Relaxed structures: CoAuGe2

A uniaxial stress strained CoAuGe2 along [100]. Positive strain is tensile. Indices refer to the conventional cell of the ordered crystal (Pmn21). The atoms and the rest of the lattice relaxed, so that the only stress is the imposed one.

CoAuGe2 (Pmn21), -1.5% uniaxial strain along [100], relaxed in PBE (GPAW):
{"group": "Pmn2_1", "cell": {"a": 3.586, "b": 5.783, "c": 6.171}, "sites": [["Au", "2a", 0, 0.2738, 0.6839], ["Co", "2a", 0, 0.7484, 0.8074], ["Ge", "2a", 0, 0.4074, 0.0916], ["Ge", "2a", 0, 0.9523, 0.417]]}

CoAuGe2 (Pmn21), -3% uniaxial strain along [100], relaxed in PBE (GPAW):
{"group": "Pmn2_1", "cell": {"a": 3.531, "b": 5.841, "c": 6.195}, "sites": [["Au", "2a", 0, 0.2751, 0.6838], ["Co", "2a", 0, 0.7474, 0.8083], ["Ge", "2a", 0, 0.406, 0.0893], ["Ge", "2a", 0, 0.9546, 0.4186]]}

CoAuGe2 (Pmn21), -4.5% uniaxial strain along [100], relaxed in PBE (GPAW):
{"group": "Pmn2_1", "cell": {"a": 3.477, "b": 5.899, "c": 6.224}, "sites": [["Au", "2a", 0, 0.2763, 0.6838], ["Co", "2a", 0, 0.7465, 0.8091], ["Ge", "2a", 0, 0.4047, 0.0871], ["Ge", "2a", 0, 0.9571, 0.42]]}

CoAuGe2 (Pmn21), -4.5% uniaxial strain along [100], other dimensions held, relaxed in PBE (GPAW):
{"group": "Pmn2_1", "cell": {"a": 3.477, "b": 5.736, "c": 6.147}, "sites": [["Au", "2a", 0, 0.2758, 0.6824], ["Co", "2a", 0, 0.7507, 0.8097], ["Ge", "2a", 0, 0.4035, 0.0883], ["Ge", "2a", 0, 0.9517, 0.4196]]}
